Relaxed structures: SnGe2SeTe2

Films of SnGe2SeTe2 with (010) faces were cut to different thicknesses. Each has the bulk's composition, and bare surfaces. Indices refer to the conventional cell of the ordered crystal (Cm). On the hexagonal axes of the simpler crystal in which Ge and Se aren't told apart, (010) is of the type {11-20}. The in-plane lattice was held at the bulk's, and all atoms relaxed.

The (010) surface of SnGe2SeTe2 (P3m1), 4.2 Å film, relaxed in PBE (GPAW):
12
Lattice="10.8654 0.2118 0 -0.1426 7.3303 0 0 0 15.1153" pbc="T T F"
Te 5.37 3.593 6.44
Te 1.714 6.034 6.449
Sn -0.005 3.559 6.578
Ge 7.25 6.296 6.84
Se 8.909 1.135 6.858
Ge 3.737 1.292 6.929
Ge 3.666 4.957 8.186
Ge 7.321 2.631 8.275
Se 8.838 4.8 8.258
Sn -0.076 7.224 8.537
Te 1.786 2.369 8.666
Te 5.299 7.258 8.676

The (010) surface of SnGe2SeTe2 (P3m1), 6.3 Å film, relaxed in PBE (GPAW):
18
Lattice="10.8654 0.2118 0 -0.1426 7.3303 0 0 0 17.2306" pbc="T T F"
Te 1.679 5.93 6.477
Te 5.31 3.595 6.6
Sn 0.015 3.708 6.578
Se 8.744 1.098 6.684
Ge 3.898 1.449 6.666
Ge 7.435 6.384 6.8
Te 1.891 2.314 8.615
Ge 7.152 2.34 8.615
Ge 3.474 4.8 8.615
Se 8.971 4.859 8.615
Te 5.308 7.275 8.615
Sn 10.694 7.357 8.615
Ge 7.435 6.384 10.431
Se 8.744 1.098 10.547
Ge 3.898 1.449 10.565
Te 5.31 3.595 10.631
Sn 0.015 3.708 10.653
Te 1.679 5.93 10.753

The (010) surface of SnGe2SeTe2 (P3m1), 8.5 Å film, relaxed in PBE (GPAW):
24
Lattice="10.8654 0.2118 0 -0.1426 7.3303 0 0 0 19.3459" pbc="T T F"
Te 1.724 5.985 6.35
Te 5.376 3.596 6.382
Sn -0.038 3.613 6.547
Se 8.814 1.16 6.644
Ge 3.821 1.307 6.77
Ge 7.303 6.331 6.812
Ge 7.285 2.591 8.201
Ge 3.659 4.934 8.177
Se 8.85 4.824 8.332
Sn -0.125 7.208 8.371
Te 1.853 2.313 8.53
Te 5.288 7.287 8.609
Te 5.359 3.622 10.737
Te 1.782 5.978 10.815
Se 8.921 1.159 11.014
Sn -0.054 3.543 10.975
Ge 7.214 6.256 11.144
Ge 3.73 1.269 11.169
Ge 7.374 2.666 12.534
Ge 3.749 4.972 12.576
Se 8.742 4.826 12.701
Sn -0.109 7.278 12.799
Te 1.796 2.32 12.996
Te 5.305 7.261 12.963
